Crystal record: ZrTiPd2Cu2In2 (P-4m2)

The starting structure is a calculated one from the Open Quantum Materials Database.

We optimised the atoms and lattice with plane-wave r2SCAN, keeping the symmetry. For comparison we relaxed it with the hybrid HSE06, PBEsol and the machine-learned potential MACE-MPA-0.

Computing times, on virtual CPUs of a shared AMD EPYC server
Method | k-points | One run
r2SCAN | 8×8×6 | 1.9 min on 1 CPU
PBEsol | 8×8×6 | 68 s on 1 CPU
r2SCAN (second run) | 8×8×6 | 69 s on 1 CPU
HSE06 | 7×7×5 | 58 s on 6 CPUs
MACE-MPA-0 | n/a | under 1 s on 1 CPU
One run is the wall time to compute the 8-atom cell from scratch, at fixed geometry with those k-points, plus any analysis of its bands, orbitals and charges, which differs between methods.

HSE06 tends to make a metal's bands too wide and its moments too large, so a GGA is often nearer to measurement. The density of states is a broadened average over interpolated bands, and can be 20% or more from the value at the Fermi level itself.

The crystal is tetragonal (P-4m2). Its primitive cell in fractional coordinates:
a, b, c = 4.509, 4.509, 6.46 Å; α, β, γ = 90°, 90°, 90°
Ti 0.5 0.5 0.5
Cu 0 0.5 0.7351
Cu 0.5 0 0.2649
Zr 0 0 0
Pd 0 0.5 0.2608
Pd 0.5 0 0.7392
In 0.5 0.5 0
In 0 0 0.5

Property | Method and value
Formation energy (eV/atom) | r2SCAN gives −0.468, HSE06 gives −0.539, PBEsol gives −0.450, MACE-MPA-0 gives −0.415
Volume per atom (Å³) | r2SCAN gives 16.42, HSE06 gives 16.47, PBEsol gives 16.10, MACE-MPA-0 gives 16.84
Bulk modulus (GPa) | HSE06 gives 139, PBEsol gives 147
Density of states at E_F (states/eV per atom) | r2SCAN gives 0.45, HSE06 gives 0.32, PBEsol gives 0.47
Shear modulus (GPa) | HSE06 gives 47, PBEsol gives 40
Debye temperature from elasticity (K) | HSE06 gives 303, PBEsol gives 279
Highest phonon at Γ (cm⁻¹) | r2SCAN gives 218, HSE06 gives 217, PBEsol gives 221, MACE-MPA-0 gives 199

It has no band gap in r2SCAN. It has none in HSE06 either.

At 0 K, r2SCAN finds no imaginary vibration at the zone centre, though MACE-MPA-0 finds a vibration that is very soft or unstable.